Magnetic moments of Rb2MnV2O8 (P4bm)

The starting structure is that of K2V3O8 (P4bm), with the V on one of its sites replaced by Mn, and K replaced by Rb.

Method
VASP relaxed the atoms and the lattice in PBE+U, with PBE PAW potentials (O, V_pv, Mn_pv, Rb_sv), a 520 eV cutoff, Gaussian smearing of 0.05 eV, U = 3.25 eV on V d, U = 3.9 eV on Mn d and 3×3×4 k-points along the computed cell's own vectors. r2SCAN was run once at that geometry, with no U, from the same starting spins. The spins are collinear and spin–orbit coupling is left out, so no moment has an orbital part. An atom's moment is the part within a sphere round it, so the atoms' moments needn't add up to the cell's. In a test, such moments on V to Ni lay typically 0.2 to 0.4 μB from measured ordered moments. In a test, a search of spin orders like the one below ended with antiparallel spins for three in four known antiferromagnets, and with parallel ones for seven in eight ferromagnets.

Computing times, on virtual CPUs of a shared server
Method | k-points | Work | Runs | Total CPU time
PBE+U (VASP) | 3×3×4 | 1 cell of 26 atoms, relaxed | 4 | 1.7 h
r2SCAN (VASP) | 3×3×4 | 1 cell of 26 atoms, fixed geometry | 1 | 68 min
A total includes any relaxation, mostly from another method's geometry, and further runs for band edges, spin states, other properties or references, whose cells and meshes can differ.

The PBE+U formation energy is against the pure elements, each relaxed by the same method but with no U on V or Mn. It includes the fitted corrections of Wang et al. (2021) that the Materials Project uses: −0.687 eV for each O, −1.700 eV for each V and −1.668 eV for each Mn. In a test on known compounds, such values lay typically 0.05 eV per atom from measured enthalpies, and over 0.18 in one case of ten. It doesn't show whether the crystal is stable against other compounds.

Structure
The crystal is tetragonal (P4bm). Its 26-atom cell in extended XYZ format, in Å:
26
Lattice="8.9842 0 0 0 8.9842 0 0 0 5.8038" pbc="T T T"
O 4.492 4.492 5.28
O 0 0 5.28
O 0 4.492 3.094
O 4.492 0 3.094
O 7.832 5.645 5.434
O 5.645 1.152 5.434
O 3.34 7.832 5.434
O 1.152 3.34 5.434
O 6.199 5.277 3.159
O 2.785 3.707 3.159
O 0.785 1.707 3.159
O 1.707 8.199 3.159
O 7.277 0.785 3.159
O 8.199 7.277 3.159
O 5.277 2.785 3.159
O 3.707 6.199 3.159
V 3.289 7.781 3.774
V 1.204 3.289 3.774
V 5.696 1.204 3.774
V 7.781 5.696 3.774
Mn 0 0 3.59
Mn 4.492 4.492 3.59
Rb 1.544 6.036 0.958
Rb 6.036 7.44 0.958
Rb 2.948 1.544 0.958
Rb 7.44 2.948 0.958

Spin moments in μB, in the same order of atoms:
PBE+U: 0.12 0.12 0.00 0.00 −0.02 −0.02 −0.02 −0.02 −0.03 −0.03 −0.03 −0.03 −0.03 −0.03 −0.03 −0.03 0.06 0.06 0.06 0.06 2.79 2.79 0.00 0.00 0.00 0.00
r2SCAN: 0.26 0.26 0.01 0.01 −0.02 −0.02 −0.02 −0.02 −0.01 −0.01 −0.01 −0.01 −0.01 −0.01 −0.01 −0.01 0.07 0.07 0.07 0.07 2.53 2.53 0.00 0.00 0.00 0.00

Results
Net spin moment of the 26-atom cell: PBE+U gives 6.00 μB, r2SCAN gives 5.99 μB
Formation energy: PBE+U gives −2.206 eV/atom
Volume: PBE+U gives 18.02 Å³ per atom

In PBE+U the state given has parallel spins, and a gap at the computed k-points. Its spins started with sizes of 3 μB on V and 5 μB on Mn. The crystal was first relaxed from a start with parallel spins, and one other pattern of signs was then tried at that geometry. The first state is the one given. The other had antiparallel spins that cancel, and lay 2 meV per atom of Mn above it. So small a difference leaves the true order open. The relaxation kept the symmetry of the atoms and their starting spins. Any distortions of under 0.02 Å were then averaged out.